Relaxed structures: LaPdCu4

Hydrostatic pressure was applied to LaPdCu4. The atoms and the lattice relaxed at each pressure.

LaPdCu4 (R3m), at 3 GPa, relaxed in PBEsol (VASP):
{"group": "R3m", "cell": {"a": 4.935, "c": 12.941}, "sites": [["Cu", "3a", 0, 0, 0.2296], ["Cu", "9b", 0.0016, 0.5008, 0.131], ["La", "3a", 0, 0, 0.9996], ["Pd", "3a", 0, 0, 0.6277]]}

LaPdCu4 (R3m), at 6 GPa, relaxed in PBEsol (VASP):
{"group": "R3m", "cell": {"a": 4.906, "c": 12.805}, "sites": [["Cu", "3a", 0, 0, 0.232], ["Cu", "9b", 0.0018, 0.5009, 0.1303], ["La", "3a", 0, 0, 0.9998], ["Pd", "3a", 0, 0, 0.6272]]}

LaPdCu4 (R3m), at 9 GPa, relaxed in PBEsol (VASP):
{"group": "R3m", "cell": {"a": 4.879, "c": 12.689}, "sites": [["Cu", "3a", 0, 0, 0.2339], ["Cu", "9b", 0.0019, 0.501, 0.1298], ["La", "3a", 0, 0, 0.9999], ["Pd", "3a", 0, 0, 0.6269]]}

LaPdCu4 (R3m), at 12 GPa, relaxed in PBEsol (VASP):
{"group": "R3m", "cell": {"a": 4.854, "c": 12.589}, "sites": [["Cu", "3a", 0, 0, 0.2354], ["Cu", "9b", 0.002, 0.501, 0.1293], ["La", "3a", 0, 0, 0], ["Pd", "3a", 0, 0, 0.6266]]}
